Relaxed structures: SbSeCl

In SbSeCl, a fraction x of the Cl atoms was replaced by I. Every composition used one cell of 12 atoms with 4 of these sites, and the atoms and the lattice relaxed.

SbSeCl (C2/m), relaxed in r2SCAN+D3(BJ) (our DFT code):
{"group": "C2/m", "cell": {"a": 6.917, "b": 3.995, "c": 12.453, "beta": 100.68}, "sites": [["Cl", "4i", 0.2052, 0, 0.6151], ["Sb", "4i", 0.0822, 0, 0.2474], ["Se", "4i", 0.1266, 0.5, 0.8791]]}

SbSeCl (C2/m), relaxed in rVV10 (our DFT code):
{"group": "C2/m", "cell": {"a": 7.055, "b": 4.075, "c": 12.234, "beta": 101.11}, "sites": [["Cl", "4i", 0.204, 0, 0.6119], ["Sb", "4i", 0.0821, 0, 0.2468], ["Se", "4i", 0.1284, 0.5, 0.8847]]}

SbSeCl (C2/m), relaxed in BEEF-vdW (VASP):
{"group": "C2/m", "cell": {"a": 7.036, "b": 4.064, "c": 13.334, "beta": 100.1}, "sites": [["Cl", "4i", 0.2071, 0, 0.6188], ["Sb", "4i", 0.0831, 0, 0.2512], ["Se", "4i", 0.1231, 0.5, 0.868]]}

SbSeCl (C2/m), relaxed in r2SCAN+rVV10 (our DFT code):
{"group": "C2/m", "cell": {"a": 6.915, "b": 3.994, "c": 12.431, "beta": 100.7}, "sites": [["Cl", "4i", 0.2049, 0, 0.6144], ["Sb", "4i", 0.0823, 0, 0.2477], ["Se", "4i", 0.1267, 0.5, 0.8794]]}

SbSeCl (C2/m), relaxed in HSE06+D3(BJ) (our DFT code):
{"group": "C2/m", "cell": {"a": 6.85, "b": 3.955, "c": 12.1, "beta": 100.87}, "sites": [["Cl", "4i", 0.2054, 0, 0.6159], ["Sb", "4i", 0.0814, 0, 0.244], ["Se", "4i", 0.1286, 0.5, 0.8857]]}

SbSeCl (C2/m), relaxed in LDA (SIESTA):
{"group": "C2/m", "cell": {"a": 6.912, "b": 3.992, "c": 11.712, "beta": 101.39}, "sites": [["Cl", "4i", 0.2027, 0, 0.608], ["Sb", "4i", 0.0822, 0, 0.2476], ["Se", "4i", 0.1304, 0.5, 0.8901]]}

Sb4Se4ICl3 (Cm), relaxed in rVV10 (our DFT code):
{"group": "Cm", "cell": {"a": 25.083, "b": 4.105, "c": 7.088, "beta": 95.17}, "sites": [["Cl", "2a", 0.1865, 0.5, 0.8855], ["Cl", "2a", 0.1879, 0, 0.4047], ["Cl", "2a", 0.3153, 0.5, 0.6085], ["I", "2a", 0.2983, 0, 0.0966], ["Sb", "2a", 0.118, 0, 0.038], ["Sb", "2a", 0.1199, 0.5, 0.5404], ["Sb", "2a", 0.3838, 0, 0.4645], ["Sb", "2a", 0.3846, 0.5, 0.9602], ["Se", "2a", 0.056, 0.5, 0.1827], ["Se", "2a", 0.0565, 0, 0.6879], ["Se", "2a", 0.4459, 0.5, 0.3166], ["Se", "2a", 0.4475, 0, 0.8144]]}

Sb4Se4ICl3 (Cm), relaxed in HSE06+D3(BJ) (our DFT code):
{"group": "Cm", "cell": {"a": 24.624, "b": 3.97, "c": 6.927, "beta": 94.94}, "sites": [["Cl", "2a", 0.186, 0.5, 0.8667], ["Cl", "2a", 0.1881, 0, 0.416], ["Cl", "2a", 0.3165, 0.5, 0.6134], ["I", "2a", 0.2988, 0, 0.097], ["Sb", "2a", 0.1154, 0, 0.0399], ["Sb", "2a", 0.1214, 0.5, 0.5483], ["Sb", "2a", 0.3842, 0.5, 0.958], ["Sb", "2a", 0.3848, 0, 0.4634], ["Se", "2a", 0.0547, 0.5, 0.1765], ["Se", "2a", 0.0573, 0, 0.6951], ["Se", "2a", 0.4462, 0.5, 0.3151], ["Se", "2a", 0.4467, 0, 0.8106]]}

Sb2Se2ICl (C2/m), relaxed in rVV10 (our DFT code):
{"group": "C2/m", "cell": {"a": 25.947, "b": 4.146, "c": 7.091, "beta": 99.59}, "sites": [["Cl", "4i", 0.0707, 0, 0.8066], ["I", "4i", 0.0507, 0.5, 0.2881], ["Sb", "4i", 0.1357, 0, 0.1802], ["Sb", "4i", 0.1372, 0.5, 0.6831], ["Se", "4i", 0.1968, 0, 0.5512], ["Se", "4i", 0.1972, 0.5, 0.0516]]}

Sb2Se2ICl (C2/m), relaxed in BEEF-vdW (VASP):
{"group": "C2/m", "cell": {"a": 28.292, "b": 4.14, "c": 7.105, "beta": 99.15}, "sites": [["Cl", "4i", 0.0738, 0.5, 0.3046], ["I", "4i", 0.0554, 0, 0.7845], ["Sb", "4i", 0.1328, 0.5, 0.673], ["Sb", "4i", 0.1349, 0, 0.1769], ["Se", "4i", 0.1885, 0, 0.5425], ["Se", "4i", 0.1886, 0.5, 0.043]]}

Sb2Se2ICl (C2/m), relaxed in r2SCAN+rVV10 (our DFT code):
{"group": "C2/m", "cell": {"a": 26.384, "b": 4.066, "c": 6.957, "beta": 99.86}, "sites": [["Cl", "4i", 0.0719, 0, 0.8005], ["I", "4i", 0.0522, 0.5, 0.2786], ["Sb", "4i", 0.1344, 0, 0.1727], ["Sb", "4i", 0.1369, 0.5, 0.6765], ["Se", "4i", 0.194, 0.5, 0.0456], ["Se", "4i", 0.1942, 0, 0.5463]]}

Sb2Se2ICl (C2/m), relaxed in HSE06+D3(BJ) (our DFT code):
{"group": "C2/m", "cell": {"a": 25.591, "b": 4.018, "c": 6.871, "beta": 100.5}, "sites": [["Cl", "4i", 0.0716, 0.5, 0.2937], ["I", "4i", 0.0519, 0, 0.7748], ["Sb", "4i", 0.1359, 0.5, 0.6717], ["Sb", "4i", 0.1378, 0, 0.1745], ["Se", "4i", 0.197, 0.5, 0.0467], ["Se", "4i", 0.1971, 0, 0.5474]]}

Sb2Se2ICl (C2/m), relaxed in LDA (SIESTA):
{"group": "C2/m", "cell": {"a": 25.153, "b": 4.052, "c": 6.946, "beta": 102.47}, "sites": [["Cl", "4i", 0.0691, 0, 0.7712], ["I", "4i", 0.05, 0.5, 0.2562], ["Sb", "4i", 0.1361, 0, 0.1585], ["Sb", "4i", 0.1368, 0.5, 0.6615], ["Se", "4i", 0.1993, 0, 0.5419], ["Se", "4i", 0.2003, 0.5, 0.0448]]}

Sb4Se4I3Cl (Cm), relaxed in rVV10 (our DFT code):
{"group": "Cm", "cell": {"a": 26.289, "b": 4.17, "c": 7.194, "beta": 95.16}, "sites": [["Cl", "2a", 0.1764, 0.5, 0.8891], ["I", "2a", 0.1922, 0, 0.403], ["I", "2a", 0.3091, 0, 0.0996], ["I", "2a", 0.3107, 0.5, 0.6059], ["Sb", "2a", 0.1102, 0.5, 0.5388], ["Sb", "2a", 0.1114, 0, 0.0337], ["Sb", "2a", 0.3918, 0.5, 0.9642], ["Sb", "2a", 0.3927, 0, 0.4642], ["Se", "2a", 0.0514, 0, 0.6857], ["Se", "2a", 0.0533, 0.5, 0.1824], ["Se", "2a", 0.4501, 0, 0.8164], ["Se", "2a", 0.4507, 0.5, 0.3171]]}

Sb4Se4I3Cl (Cm), relaxed in HSE06+D3(BJ) (our DFT code):
{"group": "Cm", "cell": {"a": 25.772, "b": 4.034, "c": 6.961, "beta": 95.15}, "sites": [["Cl", "2a", 0.3237, 0, 0.1116], ["I", "2a", 0.1886, 0, 0.3948], ["I", "2a", 0.1903, 0.5, 0.9004], ["I", "2a", 0.3082, 0.5, 0.5954], ["Sb", "2a", 0.1073, 0.5, 0.5361], ["Sb", "2a", 0.1084, 0, 0.0359], ["Sb", "2a", 0.3888, 0.5, 0.9662], ["Sb", "2a", 0.3897, 0, 0.4611], ["Se", "2a", 0.0495, 0, 0.6829], ["Se", "2a", 0.0503, 0.5, 0.1837], ["Se", "2a", 0.4467, 0, 0.818], ["Se", "2a", 0.4484, 0.5, 0.3139]]}

SbSeI (C2/m), relaxed in r2SCAN+D3(BJ) (our DFT code):
{"group": "C2/m", "cell": {"a": 7.133, "b": 4.119, "c": 13.625, "beta": 100.04}, "sites": [["I", "4i", 0.2093, 0, 0.6274], ["Sb", "4i", 0.0717, 0, 0.2157], ["Se", "4i", 0.1314, 0.5, 0.8938]]}

SbSeI (C2/m), relaxed in rVV10 (our DFT code):
{"group": "C2/m", "cell": {"a": 7.27, "b": 4.2, "c": 13.432, "beta": 100.39}, "sites": [["I", "4i", 0.2084, 0, 0.624], ["Sb", "4i", 0.071, 0, 0.2135], ["Se", "4i", 0.1336, 0.5, 0.9003]]}

SbSeI (C2/m), relaxed in HSE06+D3(BJ) (our DFT code):
{"group": "C2/m", "cell": {"a": 7.025, "b": 4.056, "c": 13.142, "beta": 100.27}, "sites": [["I", "4i", 0.2083, 0, 0.6247], ["Sb", "4i", 0.0713, 0, 0.214], ["Se", "4i", 0.1332, 0.5, 0.8997]]}

SbSeI (C2/m), relaxed in LDA (SIESTA):
{"group": "C2/m", "cell": {"a": 7.102, "b": 4.102, "c": 12.94, "beta": 100.53}, "sites": [["I", "4i", 0.208, 0, 0.6229], ["Sb", "4i", 0.0708, 0, 0.2128], ["Se", "4i", 0.1355, 0.5, 0.906]]}
